Relaxed structures: Rb2CN2

In Rb2CN2, every N atom was replaced by P or As. Each began in the structure of Rb2CN2, and the atoms and the lattice relaxed within its symmetry.

Rb2CN2 (C2/m), relaxed in optB86b-vdW (VASP):
{"group": "C2/m", "cell": {"a": 6.033, "b": 5.935, "c": 5.976, "beta": 108.6}, "sites": [["C", "2a", 0, 0, 0], ["N", "4i", 0.1568, 0, 0.1954], ["Rb", "4i", 0.1766, 0.5, 0.2885]]}

Rb2CN2 (C2/m), relaxed in rSCAN (GPAW):
{"group": "C2/m", "cell": {"a": 6.064, "b": 5.969, "c": 5.962, "beta": 108.49}, "sites": [["C", "2a", 0, 0, 0], ["N", "4i", 0.1546, 0, 0.1937], ["Rb", "4i", 0.1763, 0.5, 0.2875]]}

Rb2CP2 (C2/m), unstable to distortion according to a learned potential, relaxed in PBEsol (our DFT code):
{"group": "C2/m", "cell": {"a": 7.035, "b": 6.904, "c": 6.798, "beta": 106.68}, "sites": [["C", "2a", 0, 0, 0], ["P", "4i", 0.1858, 0, 0.2137], ["Rb", "4i", 0.2001, 0.5, 0.2582]]}

Rb2CP2 (C2/m), unstable to distortion according to a learned potential, relaxed in optB86b-vdW (VASP):
{"group": "C2/m", "cell": {"a": 7.042, "b": 6.912, "c": 6.836, "beta": 107.73}, "sites": [["C", "2a", 0, 0, 0], ["P", "4i", 0.1882, 0, 0.2156], ["Rb", "4i", 0.1998, 0.5, 0.257]]}

Rb2CP2 (C2/m), unstable to distortion according to a learned potential, relaxed in rSCAN (GPAW):
{"group": "C2/m", "cell": {"a": 7.124, "b": 7.005, "c": 6.871, "beta": 107.01}, "sites": [["C", "2a", 0, 0, 0], ["P", "4i", 0.1825, 0, 0.2125], ["Rb", "4i", 0.1986, 0.5, 0.2566]]}

Rb2CAs2 (C2/m), unstable to distortion according to a learned potential, relaxed in PBEsol (our DFT code):
{"group": "C2/m", "cell": {"a": 7.209, "b": 7.069, "c": 6.993, "beta": 107.19}, "sites": [["As", "4i", 0.196, 0, 0.2226], ["C", "2a", 0, 0, 0], ["Rb", "4i", 0.2059, 0.5, 0.2537]]}

Rb2CAs2 (C2/m), unstable to distortion according to a learned potential, relaxed in optB86b-vdW (VASP):
{"group": "C2/m", "cell": {"a": 7.228, "b": 7.078, "c": 7.066, "beta": 109.15}, "sites": [["As", "4i", 0.2031, 0, 0.2272], ["C", "2a", 0, 0, 0], ["Rb", "4i", 0.2091, 0.5, 0.2512]]}

Rb2CAs2 (C2/m), unstable to distortion according to a learned potential, relaxed in rSCAN (GPAW):
{"group": "C2/m", "cell": {"a": 7.306, "b": 7.176, "c": 7.078, "beta": 107.44}, "sites": [["As", "4i", 0.1928, 0, 0.2218], ["C", "2a", 0, 0, 0], ["Rb", "4i", 0.2045, 0.5, 0.2521]]}
